MgYAuCu (F-43m)

The starting structure is a calculated one from the Alexandria database (agm001316667).

Method
Our DFT code relaxed the cell in r2SCAN, with our DFT code's soft PAW datasets, plane waves to 500 eV, Gaussian smearing of 0.1 eV. A copy was also relaxed with PBEsol (our DFT code), the machine-learned potential SevenNet-0 and r2SCAN+D3(BJ) (our DFT code).

Computing times, on virtual CPUs of a shared AMD EPYC server
Method | k-points | One run
r2SCAN (our DFT code) | 9×9×9 | 24 s on 1 CPU
r2SCAN (VASP) | 9×9×9 | not given
PBEsol (our DFT code) | 9×9×9 | 16 s on 1 CPU
r2SCAN+D3(BJ) (our DFT code) | 9×9×9 | 22 s on 1 CPU
mBEEF (VASP) | 9×9×9 | not given
HSE06 (our DFT code) | 9×9×9 | 50 s on 6 CPUs
SevenNet-0 | n/a | under 1 s on 1 CPU
One run is the wall time to compute the 4-atom cell from scratch, at fixed geometry with those k-points, plus any analysis of its bands, orbitals and charges, which differs between methods.

The Fermi velocity is from interpolated bands, which at times puts it 10 to 20% too low. The density of states is a broadened average over interpolated bands, and can be 20% or more from the value at the Fermi level itself.

Structure
The crystal is cubic (F-43m). Its primitive cell in extended XYZ format, in Å:
4
Lattice="0 3.3848 3.3848 3.3848 0 3.3848 3.3848 3.3848 0" pbc="T T T"
Mg 3.385 3.385 3.385
Cu 5.077 5.077 5.077
Y 0 0 0
Au 1.692 1.692 1.692

Stability
At 0 K, PBEsol finds no imaginary vibration at the zone centre.

Properties
Property | r2SCAN | PBEsol | SevenNet-0 | r2SCAN+D3(BJ)
Formation energy (eV/atom) | −0.504 | −0.483 | −0.490 | −0.498
Volume per atom (Å³) | 19.39 | 18.93 | 19.86 | 18.98
Bulk modulus (GPa) | n/a | 87 | 75 | n/a
Density of states at E_F (states/eV per atom) | 0.59 | 0.65 | n/a | 0.58
Shear modulus (GPa) | n/a | 21 | 9 | n/a
Debye temperature from elasticity (K) | n/a | 202 | 133 | n/a
Highest phonon at Γ (cm⁻¹) | n/a | 226 | 199 | n/a
Mean Fermi velocity (10⁵ m/s) | 6.1 | 5.6 | n/a | 6.2

It has no band gap in r2SCAN. It has none in HSE06 either.